Relaxed structures: BaMg2AuAg

In BaMg2AuAg, one Ba atom in 5 was replaced by K, Sr or Y. All runs used one cell of 25 atoms, in which the atoms and the lattice relaxed.

BaMg2AuAg (I4mm), relaxed in HSE06:
{"group": "I4mm", "cell": {"a": 4.523, "c": 12.909}, "sites": [["Ag", "2a", 0, 0, 0.6166], ["Au", "2a", 0, 0, 0.3839], ["Ba", "2a", 0, 0, 0.9996], ["Mg", "4b", 0, 0.5, 0.2561]]}

K substituting for Ba in BaMg2AuAg (I4mm), 1 in 5, relaxed in r2SCAN:
{"group": "I4", "cell": {"a": 10.083, "c": 12.656}, "sites": [["Ag", "2a", 0, 0, 0.3821], ["Ag", "8c", 0.1007, 0.3012, 0.8842], ["Au", "2a", 0, 0, 0.6165], ["Au", "8c", 0.1014, 0.3038, 0.1163], ["Ba", "8c", 0.1015, 0.3003, 0.4997], ["K", "2a", 0, 0, 0.9991], ["Mg", "4b", 0, 0.5, 0.2453], ["Mg", "8c", 0.0996, 0.8005, 0.7453], ["Mg", "8c", 0.0999, 0.8008, 0.2421]]}

K substituting for Ba in BaMg2AuAg (I4mm), 1 in 5, relaxed in PBEsol:
{"group": "I4", "cell": {"a": 10.003, "c": 12.463}, "sites": [["Ag", "2a", 0, 0, 0.3838], ["Ag", "8c", 0.1011, 0.3017, 0.8852], ["Au", "2a", 0, 0, 0.6136], ["Au", "8c", 0.1016, 0.3041, 0.1136], ["Ba", "8c", 0.1015, 0.3001, 0.5], ["K", "2a", 0, 0, 0.9991], ["Mg", "4b", 0, 0.5, 0.2459], ["Mg", "8c", 0.0995, 0.8006, 0.746], ["Mg", "8c", 0.0997, 0.8008, 0.2427]]}

K substituting for Ba in BaMg2AuAg (I4mm), 1 in 5, relaxed in HSE06:
{"group": "I4", "cell": {"a": 10.176, "c": 12.73}, "sites": [["Ag", "2a", 0, 0, 0.3828], ["Ag", "8c", 0.1005, 0.3008, 0.8849], ["Au", "2a", 0, 0, 0.616], ["Au", "8c", 0.1013, 0.3039, 0.1163], ["Ba", "8c", 0.1009, 0.3006, 0.5003], ["K", "2a", 0, 0, 0.9995], ["Mg", "4b", 0, 0.5, 0.245], ["Mg", "8c", 0.0997, 0.8004, 0.7442], ["Mg", "8c", 0.1001, 0.8006, 0.2418]]}

Sr substituting for Ba in BaMg2AuAg (I4mm), 1 in 5, relaxed in r2SCAN:
{"group": "I4", "cell": {"a": 10.007, "c": 12.735}, "sites": [["Ag", "2a", 0, 0, 0.3833], ["Ag", "8c", 0.099, 0.2961, 0.8839], ["Au", "2a", 0, 0, 0.615], ["Au", "8c", 0.0995, 0.2976, 0.1152], ["Ba", "8c", 0.1002, 0.3009, 0.4996], ["Mg", "4b", 0, 0.5, 0.2445], ["Mg", "8c", 0.0995, 0.8003, 0.7448], ["Mg", "8c", 0.0996, 0.8002, 0.2438], ["Sr", "2a", 0, 0, 0.0016]]}

Sr substituting for Ba in BaMg2AuAg (I4mm), 1 in 5, relaxed in PBEsol:
{"group": "I4", "cell": {"a": 9.915, "c": 12.576}, "sites": [["Ag", "2a", 0, 0, 0.3847], ["Ag", "8c", 0.0991, 0.2962, 0.8851], ["Au", "2a", 0, 0, 0.6123], ["Au", "8c", 0.0994, 0.2974, 0.1126], ["Ba", "8c", 0.1002, 0.301, 0.4999], ["Mg", "4b", 0, 0.5, 0.2451], ["Mg", "8c", 0.0996, 0.8002, 0.745], ["Mg", "8c", 0.0997, 0.8001, 0.2449], ["Sr", "2a", 0, 0, 0.0016]]}

Sr substituting for Ba in BaMg2AuAg (I4mm), 1 in 5, relaxed in HSE06:
{"group": "I4", "cell": {"a": 10.076, "c": 12.843}, "sites": [["Ag", "2a", 0, 0, 0.384], ["Ag", "8c", 0.0987, 0.2955, 0.8846], ["Au", "2a", 0, 0, 0.6143], ["Au", "8c", 0.0992, 0.2974, 0.115], ["Ba", "8c", 0.1001, 0.3011, 0.5001], ["Mg", "4b", 0, 0.5, 0.2441], ["Mg", "8c", 0.0995, 0.8002, 0.7439], ["Mg", "8c", 0.0998, 0.8, 0.2437], ["Sr", "2a", 0, 0, 0.0026]]}

Y substituting for Ba in BaMg2AuAg (I4mm), 1 in 5, relaxed in r2SCAN:
{"group": "I4", "cell": {"a": 9.864, "c": 12.798}, "sites": [["Ag", "2a", 0, 0, 0.3848], ["Ag", "8c", 0.0955, 0.2829, 0.8858], ["Au", "2a", 0, 0, 0.6127], ["Au", "8c", 0.0957, 0.2856, 0.1123], ["Ba", "8c", 0.0979, 0.3036, 0.4992], ["Mg", "4b", 0, 0.5, 0.244], ["Mg", "8c", 0.0995, 0.7999, 0.2467], ["Mg", "8c", 0.0995, 0.7997, 0.7424], ["Y", "2a", 0, 0, 0.0077]]}

Y substituting for Ba in BaMg2AuAg (I4mm), 1 in 5, relaxed in PBEsol:
{"group": "I4", "cell": {"a": 9.765, "c": 12.675}, "sites": [["Ag", "2a", 0, 0, 0.3863], ["Ag", "8c", 0.0954, 0.2823, 0.8867], ["Au", "2a", 0, 0, 0.61], ["Au", "8c", 0.0954, 0.2844, 0.1101], ["Ba", "8c", 0.0974, 0.3041, 0.4994], ["Mg", "4b", 0, 0.5, 0.2446], ["Mg", "8c", 0.0997, 0.7993, 0.7417], ["Mg", "8c", 0.0998, 0.7994, 0.2485], ["Y", "2a", 0, 0, 0.0072]]}

Y substituting for Ba in BaMg2AuAg (I4mm), 1 in 5, relaxed in HSE06:
{"group": "I4", "cell": {"a": 9.912, "c": 12.924}, "sites": [["Ag", "2a", 0, 0, 0.3855], ["Ag", "8c", 0.0951, 0.2809, 0.8864], ["Au", "2a", 0, 0, 0.6119], ["Au", "8c", 0.0952, 0.2842, 0.1119], ["Ba", "8c", 0.0976, 0.304, 0.4996], ["Mg", "4b", 0, 0.5, 0.2435], ["Mg", "8c", 0.0996, 0.7993, 0.7409], ["Mg", "8c", 0.0997, 0.7994, 0.2472], ["Y", "2a", 0, 0, 0.01]]}
